Relaxed structures: Sr2CoMoO6

In Sr2CoMoO6 at 2 GPa, every Co atom was replaced by Fe or Zn. Each began in the structure of Sr2CoMoO6, and the atoms and the lattice relaxed at 2 GPa within its symmetry.

Sr2FeMoO6 (Fm-3m), at 2 GPa, spin-polarized, relaxed in PBEsol (Quantum ESPRESSO) (doubtful):
{"group": "Fm-3m", "cell": {"a": 7.825}, "sites": [["Fe", "4a", 0, 0, 0], ["Mo", "4b", 0, 0, 0.5], ["O", "24e", 0, 0, 0.2546], ["Sr", "8c", 0.25, 0.25, 0.25]]}
